Relaxed structures: RuO2

One point defect at a time was put into RuO2: O vacancy; Ru vacancy; H interstitial. The perfect cell has 24 atoms. Its lattice was held, and the atoms relaxed.

A neutral Ru vacancy in RuO2 (P42/mnm), 24-atom cell, relaxed in PBEsol (GPAW):
{"group": "Immm", "cell": {"a": 6.308, "b": 6.308, "c": 12.354}, "sites": [["O", "4e", 0.1762, 0.5, 0.5], ["O", "4f", 0.1936, 0.5, 0], ["O", "8l", 0, 0.1895, 0.3739], ["O", "8l", 0, 0.2136, 0.1408], ["O", "8m", 0.1971, 0.5, 0.2556], ["Ru", "2c", 0, 0, 0.5], ["Ru", "4i", 0, 0, 0.2444], ["Ru", "4j", 0, 0.5, 0.1276], ["Ru", "4j", 0, 0.5, 0.3783]]}

A neutral H interstitial in RuO2 (P42/mnm), 24-atom cell, relaxed in PBEsol (GPAW):
25
Lattice="-4.4607 4.4607 0 -4.4607 -4.4607 0 4.4607 0 6.1768" pbc="T T T"
O -3.729 -3.389 0.027
H -4.383 -2.624 0.027
O -5.271 -0.947 0.027
O -3.628 0.838 0.027
Ru -2.264 2.193 0.027
Ru -6.551 2.306 0.027
O -5.229 3.615 0.027
O -3.023 -1.335 1.564
Ru -4.448 -0.032 1.578
Ru -0.003 -0.023 1.628
O -5.815 1.335 1.555
O -1.395 1.314 1.578
O -3.074 3.105 1.564
Ru -2.219 -2.247 3.113
O -5.301 -0.927 3.103
O -0.841 -0.927 3.129
O -3.598 0.879 3.097
O 0.863 0.879 3.135
Ru -2.219 2.214 3.118
Ru -4.463 -0.023 4.603
O -1.395 -3.147 4.654
O -3.074 -1.355 4.667
O 1.438 -1.335 4.668
Ru 0.012 -0.032 4.654
O -1.355 1.335 4.676
